Relaxed structures: CaSi2

In CaSi2, one Si atom in 18 was replaced by Al, In or Bi. All runs used one cell of 27 atoms, in which the atoms and the lattice relaxed.

Al substituting for Si in CaSi2 (P-3m1), 1 in 18, relaxed in PBE (VASP):
{"group": "R3m", "cell": {"a": 11.747, "c": 14.775}, "sites": [["Al", "3a", 0, 0, 0.7005], ["Ca", "9b", 0.1109, 0.2217, 0.8871], ["Ca", "9b", 0.1109, 0.5555, 0.2234], ["Ca", "9b", 0.1111, 0.5555, 0.8883], ["Si", "3a", 0, 0, 0.026], ["Si", "3a", 0, 0, 0.36], ["Si", "9b", 0.2184, 0.4368, 0.4167], ["Si", "9b", 0.2221, 0.111, 0.0834], ["Si", "9b", 0.2221, 0.111, 0.4182], ["Si", "18c", 0.0026, 0.334, 0.027]]}

In substituting for Si in CaSi2 (P-3m1), 1 in 18, relaxed in PBE (VASP):
{"group": "R3m", "cell": {"a": 11.803, "c": 14.859}, "sites": [["Ca", "9b", 0.1093, 0.5547, 0.2218], ["Ca", "9b", 0.111, 0.5555, 0.8881], ["Ca", "9b", 0.111, 0.2221, 0.8879], ["In", "3a", 0, 0, 0.6937], ["Si", "3a", 0, 0, 0.0262], ["Si", "3a", 0, 0, 0.3601], ["Si", "9b", 0.2151, 0.4302, 0.4205], ["Si", "9b", 0.222, 0.444, 0.0841], ["Si", "9b", 0.2221, 0.4442, 0.7499], ["Si", "18c", 0.003, 0.3347, 0.0271]]}

Bi substituting for Si in CaSi2 (P-3m1), 1 in 18, relaxed in PBE (VASP):
{"group": "R3m", "cell": {"a": 11.865, "c": 14.861}, "sites": [["Bi", "3a", 0, 0, 0.7051], ["Ca", "9b", 0.1086, 0.5543, 0.2263], ["Ca", "9b", 0.1109, 0.2218, 0.2213], ["Ca", "9b", 0.111, 0.5555, 0.5511], ["Si", "3a", 0, 0, 0.0229], ["Si", "3a", 0, 0, 0.361], ["Si", "9b", 0.2065, 0.413, 0.4209], ["Si", "9b", 0.2211, 0.1105, 0.4192], ["Si", "9b", 0.2211, 0.1106, 0.0812], ["Si", "18c", 0.0059, 0.3336, 0.0252]]}
